Relaxed structures: InNbO4

Films of InNbO4 with (001) faces were cut to different thicknesses. Each has the bulk's composition, and bare surfaces. The in-plane lattice was held at the bulk's, and all atoms relaxed.

InNbO4 (P2/c), relaxed in LDA (SIESTA):
{"group": "P2/c", "cell": {"a": 4.839, "b": 5.751, "c": 5.111, "beta": 91.02}, "sites": [["In", "2f", 0.5, 0.3155, 0.75], ["Nb", "2e", 0, 0.1786, 0.25], ["O", "4g", 0.2155, 0.0978, 0.9389], ["O", "4g", 0.2592, 0.3847, 0.4017]]}

The (001) surface of InNbO4 (P2/c), 5.1 Å film, relaxed in r2SCAN (VASP):
12
Lattice="4.8643 0 0 0 5.7999 0 0 0 17.4937" pbc="T T F"
O 3.798 2.424 6.647
O 3.715 5.424 6.618
Nb 4.553 1.032 7.511
In 2.629 3.894 7.527
O 1.36 2.058 7.975
O 0.976 5.013 8.279
O 3.798 0.787 9.214
O 3.414 3.741 9.519
In 2.145 1.906 9.967
Nb 0.221 4.768 9.983
O 0.976 3.376 10.846
O 1.059 0.376 10.876

The (001) surface of InNbO4 (P2/c), 5.1 Å film, relaxed in PBEsol (VASP):
12
Lattice="4.8511 0 0 0 5.7965 0 0 0 17.4937" pbc="T T F"
O 3.76 2.392 6.644
O 3.725 5.399 6.615
Nb 4.539 1.019 7.517
In 2.635 3.886 7.535
O 1.339 2.069 7.974
O 0.985 5.024 8.282
O 3.776 0.772 9.212
O 3.422 3.727 9.52
In 2.126 1.91 9.959
Nb 0.222 4.777 9.976
O 1.001 3.405 10.85
O 1.036 0.398 10.879

The (001) surface of InNbO4 (P2/c), 5.1 Å film, relaxed in LDA (SIESTA):
12
Lattice="4.8394 0 0 0 5.7516 0 0 0 17.4937" pbc="T T F"
O 3.692 5.373 6.621
O 3.778 2.397 6.662
Nb 4.543 1.01 7.529
In 2.618 3.865 7.536
O 1.356 2.055 7.975
O 0.962 5.002 8.263
O 3.787 0.749 9.231
O 3.394 3.696 9.518
In 2.132 1.887 9.958
Nb 0.207 4.741 9.965
O 0.971 3.355 10.832
O 1.057 0.379 10.873

The (001) surface of InNbO4 (P2/c), 7.7 Å film, relaxed in r2SCAN (VASP):
18
Lattice="4.8643 0 0 0 5.7999 0 0 0 20.0616" pbc="T T F"
O 3.693 5.356 6.609
O 3.796 2.351 6.672
In 2.486 3.85 7.44
Nb 4.602 0.95 7.48
O 1.355 2.082 8.047
O 0.975 5.109 8.365
O 3.779 0.667 9.154
O 3.549 3.597 9.293
In 2.364 1.925 10.031
Nb 4.797 4.766 10.031
O 1.18 3.597 10.768
O 0.949 0.667 10.907
O 3.754 5.109 11.696
O 3.374 2.082 12.015
Nb 0.126 0.95 12.582
In 2.243 3.85 12.622
O 0.932 2.351 13.39
O 1.036 5.356 13.453

The (001) surface of InNbO4 (P2/c), 7.7 Å film, relaxed in PBEsol (VASP):
18
Lattice="4.8511 0 0 0 5.7965 0 0 0 20.0616" pbc="T T F"
O 3.68 5.348 6.613
O 3.781 2.338 6.686
In 2.483 3.844 7.446
Nb 4.596 0.937 7.488
O 1.348 2.082 8.051
O 0.969 5.115 8.365
O 3.77 0.667 9.159
O 3.539 3.603 9.299
In 2.358 1.934 10.031
Nb 4.784 4.779 10.031
O 1.177 3.603 10.763
O 0.946 0.667 10.903
O 3.747 5.115 11.697
O 3.368 2.082 12.011
Nb 0.12 0.937 12.574
In 2.233 3.844 12.615
O 0.935 2.338 13.376
O 1.036 5.348 13.448

The (001) surface of InNbO4 (P2/c), 7.7 Å film, relaxed in LDA (SIESTA):
18
Lattice="4.8394 0 0 0 5.7516 0 0 0 20.0616" pbc="T T F"
O 3.686 5.304 6.622
O 3.766 2.333 6.71
Nb 4.599 0.935 7.5
In 2.474 3.831 7.461
O 1.347 2.07 8.064
O 0.972 5.092 8.374
O 3.76 0.639 9.165
O 3.529 3.556 9.303
In 2.352 1.898 10.031
Nb 4.772 4.74 10.031
O 1.175 3.556 10.759
O 0.945 0.639 10.896
O 3.732 5.092 11.688
O 3.358 2.07 11.997
Nb 0.106 0.935 12.562
In 2.231 3.831 12.6
O 0.938 2.333 13.351
O 1.019 5.304 13.44

The (001) surface of InNbO4 (P2/c), 10.3 Å film, relaxed in r2SCAN (VASP):
24
Lattice="4.8643 0 0 0 5.7999 0 0 0 22.6295" pbc="T T F"
O 3.768 2.384 6.645
O 3.74 5.386 6.583
Nb 4.585 1.003 7.471
In 2.54 3.907 7.457
O 1.334 2.152 8.019
O 1.016 5.167 8.371
O 3.774 0.72 9.135
O 3.571 3.647 9.313
In 2.247 1.911 9.969
Nb 0.028 4.793 10.022
O 1.207 3.605 10.835
O 0.939 0.605 10.976
O 3.744 5.195 11.654
O 3.477 2.195 11.795
Nb 4.656 1.007 12.607
In 2.437 3.889 12.66
O 1.113 2.153 13.316
O 0.91 5.08 13.495
O 3.668 0.633 14.259
O 3.35 3.648 14.611
In 2.143 1.893 15.172
Nb 0.098 4.797 15.158
O 0.944 0.413 16.046
O 0.916 3.416 15.984

The (001) surface of InNbO4 (P2/c), 10.3 Å film, relaxed in PBEsol (VASP):
24
Lattice="4.8511 0 0 0 5.7965 0 0 0 22.6295" pbc="T T F"
O 3.727 5.371 6.591
O 3.753 2.363 6.66
Nb 4.577 0.984 7.485
In 2.539 3.895 7.467
O 1.325 2.148 8.024
O 1.01 5.168 8.371
O 3.763 0.71 9.145
O 3.562 3.642 9.324
In 2.237 1.915 9.971
Nb 0.027 4.8 10.025
O 1.207 3.611 10.837
O 0.933 0.605 10.975
O 3.738 5.191 11.655
O 3.464 2.186 11.792
Nb 4.644 0.997 12.605
In 2.434 3.881 12.659
O 1.109 2.154 13.305
O 0.908 5.086 13.484
O 3.661 0.629 14.258
O 3.346 3.648 14.605
Nb 0.094 4.813 15.144
In 2.132 1.902 15.162
O 0.944 0.425 16.039
O 0.918 3.433 15.969

The (001) surface of InNbO4 (P2/c), 10.3 Å film, relaxed in LDA (SIESTA):
24
Lattice="4.8394 0 0 0 5.7516 0 0 0 22.6295" pbc="T T F"
O 3.742 5.326 6.61
O 3.728 2.354 6.696
Nb 4.579 0.984 7.512
In 2.528 3.888 7.49
O 1.317 2.148 8.049
O 1.017 5.156 8.391
O 3.756 0.68 9.169
O 3.553 3.588 9.334
In 2.231 1.882 9.981
Nb 0.018 4.755 10.031
O 1.202 3.569 10.846
O 0.939 0.584 10.99
O 3.72 5.167 11.64
O 3.457 2.182 11.784
Nb 4.641 0.996 12.598
In 2.429 3.87 12.649
O 1.107 2.163 13.296
O 0.904 5.072 13.461
O 3.642 0.595 14.238
O 3.343 3.604 14.581
In 2.132 1.864 15.139
Nb 0.081 4.768 15.118
O 0.931 3.397 15.933
O 0.918 0.426 16.02
